Computed properties of CaAg2Sn (Pmmn)

The starting structure is a calculated one from the Open Quantum Materials Database.

Our DFT code relaxed the cell in PBEsol, with our DFT code's soft PAW datasets, plane waves to 420 eV, Gaussian smearing of 0.1 eV. That geometry also served for the hybrid HSE06 (our DFT code). A copy was also relaxed with the machine-learned potential PET-OMat-S and r2SCAN (our DFT code).

Computing times, on virtual CPUs of a shared AMD EPYC server
Method | k-points | One run
PBEsol (our DFT code) | 7×5×7 | 43 s on 1 CPU
v2-sregTM (VASP) | 7×5×7 | not given
r2SCAN (our DFT code) | 7×5×7 | 41 s on 1 CPU
HSE06 (our DFT code) | 7×5×7 | 2 min on 8 CPUs
HISS (our DFT code) | 7×5×7 | 86 s on 8 CPUs
PET-OMat-S | n/a | under 1 s on 1 CPU
One run is the wall time to compute the 8-atom cell from scratch, at fixed geometry with those k-points, plus any analysis of its bands, orbitals and charges, which differs between methods.

PBEsol: This metal's shear constants change too much with the k-mesh or smearing to give. HSE06 tends to make a metal's bands too wide and its moments too large, so a GGA is often nearer to measurement. The density of states is a broadened average over interpolated bands, and can be 20% or more from the value at the Fermi level itself.

The crystal is orthorhombic (Pmmn). Its primitive cell in POSCAR format:
CaAg2Sn
1.0
4.8747 0 0
0 6.5829 0
0 0 5.2854
Ca Ag Sn
2 4 2
Direct
0.5 0.5 0.1759
0 0 0.8241
0.5 0.2626 0.6635
0 0.2374 0.3365
0.5 0.7374 0.6635
0 0.7626 0.3365
0.5 0 0.2215
0 0.5 0.7785

At 0 K, PBEsol finds no imaginary vibration at the zone centre, though PET-OMat-S finds a vibration that is very soft or unstable.

Formation energy (eV/atom): PBEsol gives −0.376, PET-OMat-S gives −0.352, r2SCAN gives −0.353
Volume per atom (Å³): PBEsol gives 21.20, PET-OMat-S gives 23.22, r2SCAN gives 22.79
Bulk modulus (GPa): PBEsol gives 46, PET-OMat-S gives 44, r2SCAN gives 41
Density of states at E_F (states/eV per atom): PBEsol gives 0.25, HSE06 gives 0.15, r2SCAN gives 0.23
Highest phonon at Γ (cm⁻¹): PBEsol gives 198, PET-OMat-S gives 171, r2SCAN gives 181

It has no band gap in PBEsol. It has none in HSE06 or HISS either.